Relaxed structures: Mg4SeTe3

In Mg4SeTe3, every Mg atom was replaced by Ca or Zn. Each began in the structure of Mg4SeTe3, and the atoms and the lattice relaxed within its symmetry.

Mg4SeTe3 (P-4m2), relaxed in PBE+D3 (CP2K):
{"group": "P-4m2", "cell": {"a": 4.497, "c": 12.646}, "sites": [["Mg", "2g", 0, 0.5, 0.3897], ["Mg", "2g", 0, 0.5, 0.8695], ["Se", "1d", 0, 0, 0.5], ["Te", "1a", 0, 0, 0], ["Te", "2f", 0.5, 0.5, 0.2605]]}

Ca4SeTe3 (P-4m2), unstable to distortion according to a learned potential, relaxed in PBE+D3 (CP2K):
{"group": "P-4m2", "cell": {"a": 5.469, "c": 9.731}, "sites": [["Ca", "2g", 0, 0.5, 0.4147], ["Ca", "2g", 0, 0.5, 0.8669], ["Se", "1d", 0, 0, 0.5], ["Te", "1a", 0, 0, 0], ["Te", "2f", 0.5, 0.5, 0.2723]]}

Zn4SeTe3 (P-4m2), relaxed in PBE+D3 (CP2K):
{"group": "P-4m2", "cell": {"a": 4.265, "c": 11.976}, "sites": [["Se", "1d", 0, 0, 0.5], ["Te", "1a", 0, 0, 0], ["Te", "2f", 0.5, 0.5, 0.2599], ["Zn", "2g", 0, 0.5, 0.3893], ["Zn", "2g", 0, 0.5, 0.8699]]}
